Orthorhombic BaSrSn2Se6 from first principles

BaSrSn2Se6 was modelled from BaSrSn2O6 (Imm2; itself made from BaSnO3 by substitution) by replacing O by Se.

Structure relaxed by r2SCAN in the program VASP. Also run on that structure: LAK (VASP). Relaxed separately: PBEsol (VASP) and the machine-learned potential MACE-MPA-0.

Computing times, on virtual CPUs of a shared Intel Xeon server
Method | k-points | One run
r2SCAN (VASP) | 5×5×5 | not given
r2SCAN (GPAW) | 5×5×5 | 22 min on 8 CPUs
PBEsol (VASP) | 5×5×5 | not given
LAK (VASP) | 5×5×5 | not given
MACE-MPA-0 | n/a | under 1 s on 1 CPU
One run is the wall time to compute the 10-atom cell from scratch, at fixed geometry with those k-points, plus any analysis of its bands, orbitals and charges, which differs between methods.

A machine-learned potential finds that this structure, once disturbed, distorts and gains at least 67 meV per atom.

Property | Method and value
Band gap (eV) | r2SCAN gives 0.00, PBEsol gives 0.00, LAK gives 0.11
Formation energy (eV/atom) | r2SCAN gives −1.073, PBEsol gives −0.918, MACE-MPA-0 gives −0.912
Volume per atom (Å³) | r2SCAN gives 29.07, PBEsol gives 28.47, MACE-MPA-0 gives 29.74
Highest TO phonon at Γ (cm⁻¹) | PBEsol gives 203, MACE-MPA-0 gives 157

It has no band gap in r2SCAN. Local-orbital BLYP in the program SIESTA disagrees on the volume per atom, giving 32.67 Å³.

At 0 K, PBEsol finds it unstable, with imaginary vibration at the zone centre (down to 61i cm⁻¹).

{"space_group": "Imm2 (No. 44)", "abc_angstrom": [7.358, 10.494, 7.53], "angles": [90, 90, 90], "sites": [["Se", "8e", 0.2419, 0.1892, 0.2579], ["Se", "2b", 0, 0.5, 0.0832], ["Se", "2a", 0, 0, 0.8972], ["Sr", "2a", 0, 0, 0.4812], ["Sn", "4d", 0, 0.2488, 0.9979], ["Ba", "2b", 0.5, 0, 0.011]]}

Ba has 5 Se at 3.22 to 3.32 Å; Sr has 5 Se at 3.13 to 3.15 Å; Sn has 6 Se at 2.70 to 2.72 Å.